Computed properties of Ag3SF2 (Immm)

The starting structure is a calculated one from the Alexandria database (agm003417524).

r2SCAN: meta-GGA DFT (VASP), gave the structure
HSE06: hybrid DFT (VASP), at the r2SCAN geometry
PBEsol: plane-wave DFT (VASP), relaxed for itself
SevenNet-l3i5: machine-learned potential, relaxed for itself

Computing times, on virtual CPUs of a shared Intel Xeon server
Method | k-points | One run
r2SCAN (VASP) | 10×10×10 | not given
r2SCAN (GPAW) | 10×10×10 | 7.7 min on 8 CPUs
PBEsol (VASP) | 10×10×10 | not given
MGGAC (VASP) | 10×10×10 | not given
r2SCAN+rVV10 (VASP) | 10×10×10 | not given
HSE06 (VASP) | 10×10×10 | not given
SevenNet-l3i5 | n/a | under 1 s on 1 CPU
One run is the wall time to compute the 6-atom cell from scratch, at fixed geometry with those k-points, plus any analysis of its bands, orbitals and charges, which differs between methods. HSE06 (VASP) takes its exact exchange from every second k-point along each axis.

The formation energy's elemental references include the S8 molecule. HSE06 tends to make a metal's bands too wide and its moments too large, so a GGA is often nearer to measurement. The density of states is a broadened average over interpolated bands, and can be 20% or more from the value at the Fermi level itself.

data_Ag3SF2
_symmetry_space_group_name_H-M 'Immm'
_symmetry_Int_Tables_number 71
_cell_length_a 3.438
_cell_length_b 5.038
_cell_length_c 11.01
_cell_angle_alpha 90
_cell_angle_beta 90
_cell_angle_gamma 90
loop_
_atom_site_label
_atom_site_fract_x
_atom_site_fract_y
_atom_site_fract_z
F1 0.5 0 0.1934
S1 0 0.5 0
Ag1 0 0 0
Ag2 0 0 0.3349

At 0 K, SevenNet-l3i5 finds almost no stiffness against one strain.

Method | Formation energy (eV/atom) | Volume per atom (Å³) | Density of states at E_F (states/eV per atom)
r2SCAN | −0.859 | 15.89 | 0.30
HSE06 | n/a | n/a | 0.19
PBEsol | −0.678 | 15.55 | 0.28
SevenNet-l3i5 | −0.677 | 16.48 | n/a

It has no band gap in r2SCAN, and the states at the Fermi level are mainly Ag d and S p. It has none in HSE06 either.